Orthorhombic SrCaZnS3 from first principles

SrCaZnS3 was built from BaCaZnS3 (Cmcm) by replacing Ba by Sr.

r2SCAN: meta-GGA DFT (VASP), gave the structure
HSE06: hybrid DFT (VASP), at the r2SCAN geometry
PBEsol: plane-wave DFT (Quantum ESPRESSO), relaxed for itself
PET-MAD-S 1.6: machine-learned potential, relaxed for itself

Computing times, on virtual CPUs of a shared Intel Xeon server
Method | k-points | One run
r2SCAN (VASP) | 6×6×2 | not given
r2SCAN (GPAW) | 6×6×2 | 21 min on 8 CPUs
PBEsol (Quantum ESPRESSO) | 6×6×2 | not given
HSE12s (VASP) | 4×4×1 | not given
HSE06 (VASP) | 4×4×1 | not given
PET-MAD-S 1.6 | n/a | under 1 s on 1 CPU
One run is the wall time to compute the 12-atom cell from scratch, at fixed geometry with those k-points, plus any analysis of its bands, orbitals and charges, which differs between methods.

A machine-learned potential finds that this structure, once disturbed, distorts and gains at least 10 meV per atom. The formation energy's elemental references include the S8 molecule.

The crystal is orthorhombic (Cmcm). Its primitive cell in extended XYZ format, in Å:
12
Lattice="1.9891 -6.5783 0 1.9891 6.5783 0 0 0 10.7168" pbc="T T T"
S 1.989 5.579 2.679
S 1.989 -5.579 8.038
S 1.989 -1.798 6.213
S 1.989 1.798 4.504
S 1.989 1.798 0.855
S 1.989 -1.798 9.862
Ca 0 0 0
Ca 0 0 5.358
Zn 1.989 0.392 2.679
Zn 1.989 -0.392 8.038
Sr 1.989 -3.322 2.679
Sr 1.989 3.322 8.038

Sr has 6 S at 3.06 to 3.07 Å.

Property | Method and value
Band gap (eV) | r2SCAN gives 2.86, HSE06 gives 3.47, PBEsol gives 2.27
Formation energy (eV/atom) | r2SCAN gives −1.905, PBEsol gives −1.697, PET-MAD-S 1.6 gives −1.936
Volume per atom (Å³) | r2SCAN gives 23.37, PBEsol gives 22.36, PET-MAD-S 1.6 gives 23.27

In r2SCAN the gap is indirect; the valence edge is mainly S p.

At 0 K, PET-MAD-S 1.6 finds it unstable against strain.